Relaxed structures: Mo2Se3Te

In Mo2Se3Te, one Mo atom in 8 (next to 3 Se and 3 Te) was replaced by Fe, Zr or In. All runs used one cell of 24 atoms, in which the atoms and the lattice relaxed.

Fe substituting for Mo (next to 3 Se and 3 Te) in Mo2Se3Te (P3m1), 1 in 8, spin-polarized, relaxed in rev-vdW-DF2 (VASP):
{"group": "P3m1", "cell": {"a": 6.719, "c": 13.208}, "sites": [["Fe", "1a", 0, 0, 0.7402], ["Mo", "1c", "2/3", "1/3", 0.2554], ["Mo", "3d", 0.1667, 0.3334, 0.2547], ["Mo", "3d", 0.5027, 0.0054, 0.7367], ["Se", "1a", 0, 0, 0.1293], ["Se", "1a", 0, 0, 0.3801], ["Se", "1c", "2/3", "1/3", 0.6104], ["Se", "3d", 0.001, 0.5005, 0.3806], ["Se", "3d", 0.1597, 0.3194, 0.6202], ["Se", "3d", 0.5002, 0.0004, 0.1294], ["Te", "1c", "2/3", "1/3", 0.8822], ["Te", "3d", 0.165, 0.33, 0.8794]]}

Zr substituting for Mo (next to 3 Se and 3 Te) in Mo2Se3Te (P3m1), 1 in 8, spin-polarized, relaxed in rev-vdW-DF2 (VASP):
{"group": "P3m1", "cell": {"a": 6.788, "c": 13.236}, "sites": [["Mo", "1c", "2/3", "1/3", 0.2565], ["Mo", "3d", 0.0107, 0.5053, 0.7375], ["Mo", "3d", 0.1668, 0.3335, 0.2564], ["Se", "1a", 0, 0, 0.132], ["Se", "1a", 0, 0, 0.3804], ["Se", "1c", "2/3", "1/3", 0.6206], ["Se", "3d", 0.0001, 0.5, 0.3806], ["Se", "3d", 0.1724, 0.3448, 0.6081], ["Se", "3d", 0.5002, 0.0004, 0.1319], ["Te", "1c", "2/3", "1/3", 0.8757], ["Te", "3d", 0.1699, 0.3398, 0.8865], ["Zr", "1a", 0, 0, 0.732]]}

In substituting for Mo (next to 3 Se and 3 Te) in Mo2Se3Te (P3m1), 1 in 8, relaxed in rev-vdW-DF2 (VASP):
24
Lattice="3.318 -5.8423 -0.007 -6.7295 -0.0539 0.0073 0.0165 -0.0087 -13.4837" pbc="T T T"
Te -3.34 -5.742 -12.058
Te -1.841 -3.101 -12.09
Te 1.54 -2.849 -11.877
Te -3.306 -0.057 -11.854
Mo -1.673 -4.92 -9.974
Mo 1.719 -4.905 -9.993
Mo -3.314 -2.037 -9.985
In -0.298 -1.841 -9.731
Se -3.304 -0.058 -8.395
Se -5.038 -2.989 -8.327
Se -3.341 -5.646 -8.142
Se -1.926 -3.143 -8.104
Se -1.692 -4.925 -5.09
Se 1.659 -4.89 -5.103
Se -3.366 -1.993 -5.094
Se 0 -1.969 -5.101
Mo -5.047 -2.991 -3.44
Mo -1.683 -2.965 -3.444
Mo -6.705 -0.069 -3.437
Mo -3.331 -0.047 -3.433
Se -1.693 -4.924 -1.798
Se 1.666 -4.888 -1.79
Se -3.363 -2 -1.785
Se 0.002 -1.97 -1.796
